Tetragonal La4Ni5PtMn2Si8 from first principles

This crystal was built from La2Ni3MnGe4 (P-4m2) by replacing Ge by Si, then replacing 16.7% of the Ni by Pt in an ordered pattern.

Our DFT code relaxed the cell in r2SCAN, with our DFT code's soft PAW datasets, plane waves to 500 eV, Gaussian smearing of 0.1 eV. A copy was also relaxed with the hybrid HSE06 (our DFT code) and PBEsol (our DFT code).

Computing times, on virtual CPUs of a shared AMD EPYC server
Method | k-points | One run
r2SCAN (our DFT code) | 5×5×5 | 2.6 min on 2 CPUs
r2SCAN (VASP) | 5×5×5 | not given
PBEsol (our DFT code) | 5×5×5 | 3.1 min on 1 CPU
r2SCAN (our DFT code, second run) | 5×5×5 | 95 s on 2 CPUs
HSE06 (our DFT code) | 5×5×5 | 2.5 min on 16 CPUs
PBEsol+DMFT (w2dynamics) | 6×6×6 | not given
One run is the wall time to compute the 20-atom cell from scratch, at fixed geometry with those k-points, plus any analysis of its bands, orbitals and charges, which differs between methods. DMFT's k-points and times are for primitive cells, which can have fewer atoms, and one run covers its bands and all the iterations of its loop.

r2SCAN tends to overstate a metal's moments. The formation energy's elemental references include antiferromagnetic fcc Mn. HSE06 tends to make a metal's bands too wide and its moments too large, so a GGA is often nearer to measurement. The density of states is a broadened average over interpolated bands, and can be 20% or more from the value at the Fermi level itself. Bulk La4Ni5PtMn2Si8 was computed with parallel spins. At its relaxed geometry under PBEsol, one antiparallel start ends about 110 meV per magnetic atom higher, and no other order was tried. That test may not hold for r2SCAN, which finds much larger moments.

Method | Formation energy (eV/atom) | Spin moment per atom (μB) | Volume per atom (Å³) | Density of states within 0.4 eV of E_F (states/eV per atom)
r2SCAN | −0.805 | 0.31 | 16.79 | 0.47
HSE06 | −0.819 | 0.39 | 16.93 | 0.36
PBEsol | −0.814 | 0.24 | 16.10 | 0.57

It has no band gap in r2SCAN. It has none in HSE06 either. Dynamical mean-field theory (PBEsol+DMFT in w2dynamics; U = 6 eV and J = 0.76 eV on Mn d; U = 8.5 eV and J = 0.93 eV on Ni d; no 4f states) describes the paramagnet at 600 K. Such results depend on U and J. The paramagnet is a bad metal, in which d electrons of Mn scatter too strongly to form quasiparticles, so it has no mass enhancement. It has unscreened d moments of up to 2.8 μB.

At 0 K, the machine-learned potential SevenNet-l3i5 finds no imaginary vibration in a supercell of 80 atoms. Its r2SCAN energy of mixing from La2Ni3MnSi4 and La2Pt3MnSi4 in the P-4m2 structure is −11 meV/atom.

Tetragonal, I-42m (No. 121), with a = 5.789 Å, c = 20.042 Å
Mn 4c (0, 1/2, 0)
Pt 2a (0, 0, 0)
Ni 2b (0, 0, 1/2), 8i (0.250, 0.250, 0.1923)
Si 4e (0, 0, 1/4), 4d (0, 1/2, 1/4), 8i (0.258, 0.258, 0.0699)
La 8i (0.251, 0.251, 0.3696)